Monoclinic Zr8Ir3Rh3Co2 from first principles

Zr8Ir3Rh3Co2 was modelled from Zr4Rh3Co (Pm) by replacing 50% of the Rh by Ir in an ordered pattern.

How was it computed?
r2SCAN: meta-GGA DFT (our DFT code), gave the structure
HSE06: hybrid DFT (our DFT code), at the r2SCAN geometry
PBEsol: plane-wave DFT (our DFT code), relaxed for itself

Computing times, on virtual CPUs of a shared AMD EPYC server
Method | k-points | One run
r2SCAN (our DFT code) | 6×6×6 | 3.3 min on 2 CPUs
r2SCAN (VASP) | 6×6×6 | not given
PBEsol (our DFT code) | 6×6×6 | 4.5 min on 2 CPUs
r2SCAN+rVV10 (our DFT code) | 6×6×6 | 2.3 min on 2 CPUs
HSE06 (our DFT code) | 6×6×6 | 2.1 min on 16 CPUs
HSEsol (our DFT code) | 6×6×6 | 2 min on 16 CPUs
One run is the wall time to compute the 16-atom cell from scratch, at fixed geometry with those k-points, plus any analysis of its bands, orbitals and charges, which differs between methods.

The properties listed below are for a state with no moment on Co. HSE06 tends to make a metal's bands too wide and its moments too large, so a GGA is often nearer to measurement. The density of states is a broadened average over interpolated bands, and can be 20% or more from the value at the Fermi level itself.

Where are the atoms?
data_Zr8Ir3Rh3Co2
_symmetry_space_group_name_H-M 'Cm'
_symmetry_Int_Tables_number 8
_cell_length_a 10.565
_cell_length_b 8.814
_cell_length_c 7.996
_cell_angle_alpha 90
_cell_angle_beta 130.38
_cell_angle_gamma 90
loop_
_atom_site_label
_atom_site_fract_x
_atom_site_fract_y
_atom_site_fract_z
Co1 0.0811 0.2493 0.1248
Zr1 0.2477 0.2488 0.0014
Zr2 0.11 0.2507 0.4895
Zr3 0.9304 0 0.8516
Zr4 0.4305 0 0.8495
Zr5 0.7809 0 0.3435
Zr6 0.2811 0 0.3423
Ir1 0.4119 0.2506 0.6238
Rh1 0.6306 0 0.7207
Rh2 0.1298 0 0.7181
Ir2 0.4593 0 0.2127
Rh3 0.9576 0 0.2127

What does the calculation predict?
Formation energy (eV/atom): r2SCAN gives −0.743, PBEsol gives −0.708
Volume per atom (Å³): r2SCAN gives 17.73, PBEsol gives 17.31
Density of states within 0.4 eV of E_F (states/eV per atom): r2SCAN gives 0.62, HSE06 gives 0.45, PBEsol gives 0.66

It has no band gap in r2SCAN. It has none in HSE06 or HSEsol either.

What is known of its stability?
At 0 K, PBEsol finds no imaginary vibration at the zone centre. Its r2SCAN energy of mixing from Zr4Rh3Co and Zr4Ir3Co in the Pm structure is −10 meV/atom.